Tetragonal Ba2MnFeO6 from first principles

This crystal was derived from Ca2MnCoO6 (Pmm2; itself made from CaFeO3 by substitution) by replacing Co by Fe, then replacing Ca by Ba.

How was it computed?
PBEsol: plane-wave DFT (VASP), gave the structure
PET-OMat-S: machine-learned potential, relaxed for itself
r2SCAN+rVV10: meta-GGA DFT (VASP), at the PBEsol geometry

Computing times, on virtual CPUs of a shared server
Method | k-points | One run
PBEsol (VASP) | 8×6×6 | 3 min on 4 CPUs
r2SCAN+rVV10 (VASP) | 8×6×6 | 6.4 min on 6 CPUs
PET-OMat-S | n/a | under 1 s on 1 CPU
One run is the wall time to compute the 10-atom cell from scratch, at fixed geometry with those k-points, plus any analysis of its bands, orbitals and charges, which differs between methods.

The density of states is a broadened average over interpolated bands, and can be 20% or more from the value at the Fermi level itself. PBEsol often misses the gap of magnetic compounds like this one. The formation energy's elemental references include antiferromagnetic fcc Mn. The spins were started parallel, and another order may lie lower.

Where are the atoms?
Tetragonal, P4/mmm (No. 123), with a = 5.546 Å, c = 3.889 Å
O 4j (0.249, 0.249, 0), 1d (1/2, 1/2, 1/2), 1b (0, 0, 1/2)
Ba 2e (0, 1/2, 1/2)
Mn 1a (0, 0, 0)
Fe 1c (1/2, 1/2, 0)

What does the calculation predict?
Property | Method and value
Formation energy (eV/atom) | PBEsol gives −2.112
Spin moment per atom (μB) | PBEsol gives 0.69, r2SCAN+rVV10 gives 0.71
Volume per atom (Å³) | PBEsol gives 11.96, PET-OMat-S gives 13.03
Bulk modulus (GPa) | PET-OMat-S gives 114
Density of states at E_F (states/eV per atom) | PBEsol gives 0.31, r2SCAN+rVV10 gives 0.19

It has no band gap in PBEsol, and the states at the Fermi level are mainly O p and Mn d.

What is known of its stability?
At 0 K, PET-OMat-S finds no imaginary vibration in a supercell of 80 atoms.